Crystal record: Li2VMoO4 (C2/m)

The starting structure is that of LiMoO2 (R-3m), with half of the Mo replaced by V in one ordered arrangement.

Method
Structure relaxed by PBEsol in the program Quantum ESPRESSO.

Computing times, on virtual CPUs of a shared Intel Xeon server
Method | k-points | One run
PBEsol (Quantum ESPRESSO) | 13×7×13 | 1.7 min on 16 CPUs
One run is the wall time to compute the 8-atom cell from scratch, at fixed geometry with those k-points, plus any analysis of its bands, orbitals and charges, which differs between methods.

The density of states is a broadened average over interpolated bands, and can be 20% or more from the value at the Fermi level itself.

Properties
Formation energy (eV/atom): PBEsol gives −2.113
Volume per atom (Å³): PBEsol gives 8.46
Density of states at E_F (states/eV per atom): PBEsol gives 0.38

It has no band gap in PBEsol, and the states at the Fermi level are mainly V d and Mo d. The machine-learned potential MACE-MPA-0 has no result, as it relaxes the parent to another structure.

Stability
At 0 K, PBEsol in the program VASP finds it unstable, with imaginary vibration at the zone centre (down to 492i cm⁻¹).

Structure
The crystal is monoclinic (C2/m). Its primitive cell in extended XYZ format, in Å:
8
Lattice="0 2.75 0 -0.6986 0 4.7121 5.2279 -1.375 -0.0167" pbc="T T T"
Li 2.443 1.375 1.15
Li 2.086 0 3.546
O 3.863 0 0.543
O 1.089 0 1.734
O 3.44 1.375 2.961
O 0.666 1.375 4.153
V 0 0 0
Mo -0.349 1.375 2.356